Relaxed structures: La2ScAlO6

Biaxial strain was applied to La2ScAlO6 in the (100) plane. Positive strain is tensile. Indices refer to the conventional cell of the ordered crystal (C2/m). The atoms and the rest of the lattice relaxed, so that the only stress is the imposed one.

La2ScAlO6 (C2/m), relaxed in PBEsol (SIESTA):
{"group": "C2/m", "cell": {"a": 9.546, "b": 5.503, "c": 5.567, "beta": 125.21}, "sites": [["Al", "2c", 0, 0, 0.5], ["La", "4i", 0.2485, 0.5, 0.7412], ["O", "4i", 0.2403, 0, 0.8191], ["O", "8j", 0.0429, 0.2422, 0.3039], ["Sc", "2b", 0, 0.5, 0]]}

La2ScAlO6 (C2/m), -1.5% biaxial strain in the (100) plane, relaxed in r2SCAN (VASP):
{"group": "C2/m", "cell": {"a": 9.599, "b": 5.445, "c": 5.494, "beta": 124.26}, "sites": [["Al", "2c", 0, 0, 0.5], ["La", "4i", 0.2481, 0.5, 0.7395], ["O", "4i", 0.2399, 0, 0.8169], ["O", "8j", 0.0425, 0.2405, 0.3054], ["Sc", "2b", 0, 0.5, 0]]}

La2ScAlO6 (C2/m), -1.5% biaxial strain in the (100) plane, relaxed in LDA (Quantum ESPRESSO):
{"group": "C2/m", "cell": {"a": 9.469, "b": 5.367, "c": 5.435, "beta": 124.36}, "sites": [["Al", "2c", 0, 0, 0.5], ["La", "4i", 0.248, 0.5, 0.7398], ["O", "4i", 0.2406, 0, 0.8163], ["O", "8j", 0.0422, 0.2416, 0.3041], ["Sc", "2b", 0, 0.5, 0]]}

La2ScAlO6 (C2/m), -1.5% biaxial strain in the (100) plane, relaxed in PBEsol (SIESTA):
{"group": "C2/m", "cell": {"a": 9.56, "b": 5.421, "c": 5.483, "beta": 124.34}, "sites": [["Al", "2c", 0, 0, 0.5], ["La", "4i", 0.2481, 0.5, 0.74], ["O", "4i", 0.241, 0, 0.8168], ["O", "8j", 0.0422, 0.2419, 0.3036], ["Sc", "2b", 0, 0.5, 0]]}

La2ScAlO6 (C2/m), +1.5% biaxial strain in the (100) plane, relaxed in r2SCAN (VASP):
{"group": "C2/m", "cell": {"a": 9.572, "b": 5.611, "c": 5.662, "beta": 125.96}, "sites": [["Al", "2c", 0, 0, 0.5], ["La", "4i", 0.2486, 0.5, 0.7415], ["O", "4i", 0.2382, 0, 0.8206], ["O", "8j", 0.0441, 0.2413, 0.3061], ["Sc", "2b", 0, 0.5, 0]]}

La2ScAlO6 (C2/m), +1.5% biaxial strain in the (100) plane, relaxed in LDA (Quantum ESPRESSO):
{"group": "C2/m", "cell": {"a": 9.443, "b": 5.531, "c": 5.601, "beta": 126.05}, "sites": [["Al", "2c", 0, 0, 0.5], ["La", "4i", 0.2486, 0.5, 0.7417], ["O", "4i", 0.2391, 0, 0.8211], ["O", "8j", 0.044, 0.2423, 0.3051], ["Sc", "2b", 0, 0.5, 0]]}

La2ScAlO6 (C2/m), +1.5% biaxial strain in the (100) plane, relaxed in PBEsol (SIESTA):
{"group": "C2/m", "cell": {"a": 9.54, "b": 5.586, "c": 5.65, "beta": 126.01}, "sites": [["Al", "2c", 0, 0, 0.5], ["La", "4i", 0.2487, 0.5, 0.7417], ["O", "4i", 0.2397, 0, 0.8215], ["O", "8j", 0.0439, 0.2426, 0.3044], ["Sc", "2b", 0, 0.5, 0]]}

La2ScAlO6 (C2/m), +3% biaxial strain in the (100) plane, relaxed in r2SCAN (VASP):
{"group": "C2/m", "cell": {"a": 9.572, "b": 5.694, "c": 5.745, "beta": 126.74}, "sites": [["Al", "2c", 0, 0, 0.5], ["La", "4i", 0.2489, 0.5, 0.7417], ["O", "4i", 0.2375, 0, 0.8225], ["O", "8j", 0.0452, 0.2418, 0.3066], ["Sc", "2b", 0, 0.5, 0]]}

La2ScAlO6 (C2/m), +3% biaxial strain in the (100) plane, relaxed in LDA (Quantum ESPRESSO):
{"group": "C2/m", "cell": {"a": 9.443, "b": 5.612, "c": 5.684, "beta": 126.82}, "sites": [["Al", "2c", 0, 0, 0.5], ["La", "4i", 0.2489, 0.5, 0.7418], ["O", "4i", 0.2384, 0, 0.8237], ["O", "8j", 0.0452, 0.2428, 0.3058], ["Sc", "2b", 0, 0.5, 0]]}

La2ScAlO6 (C2/m), +3% biaxial strain in the (100) plane, relaxed in PBEsol (SIESTA):
{"group": "C2/m", "cell": {"a": 9.543, "b": 5.669, "c": 5.734, "beta": 126.76}, "sites": [["Al", "2c", 0, 0, 0.5], ["La", "4i", 0.2489, 0.5, 0.7417], ["O", "4i", 0.2391, 0, 0.8237], ["O", "8j", 0.0449, 0.2431, 0.305], ["Sc", "2b", 0, 0.5, 0]]}

La2ScAlO6 (C2/m), +3% biaxial strain in the (100) plane, other dimensions held, relaxed in r2SCAN (VASP):
{"group": "C2/m", "cell": {"a": 9.676, "b": 5.694, "c": 5.745, "beta": 125.93}, "sites": [["Al", "2c", 0, 0, 0.5], ["La", "4i", 0.2482, 0.5, 0.7391], ["O", "4i", 0.238, 0, 0.8233], ["O", "8j", 0.0462, 0.2417, 0.3082], ["Sc", "2b", 0, 0.5, 0]]}

La2ScAlO6 (C2/m), +3% biaxial strain in the (100) plane, other dimensions held, relaxed in LDA (Quantum ESPRESSO):
{"group": "C2/m", "cell": {"a": 9.546, "b": 5.612, "c": 5.684, "beta": 126.04}, "sites": [["Al", "2c", 0, 0, 0.5], ["La", "4i", 0.2481, 0.5, 0.7392], ["O", "4i", 0.239, 0, 0.824], ["O", "8j", 0.0462, 0.2428, 0.3073], ["Sc", "2b", 0, 0.5, 0]]}

La2ScAlO6 (C2/m), +3% biaxial strain in the (100) plane, other dimensions held, relaxed in PBEsol (SIESTA):
{"group": "C2/m", "cell": {"a": 9.642, "b": 5.669, "c": 5.734, "beta": 126.01}, "sites": [["Al", "2c", 0, 0, 0.5], ["La", "4i", 0.2482, 0.5, 0.7394], ["O", "4i", 0.2396, 0, 0.8242], ["O", "8j", 0.0459, 0.2432, 0.3064], ["Sc", "2b", 0, 0.5, 0]]}
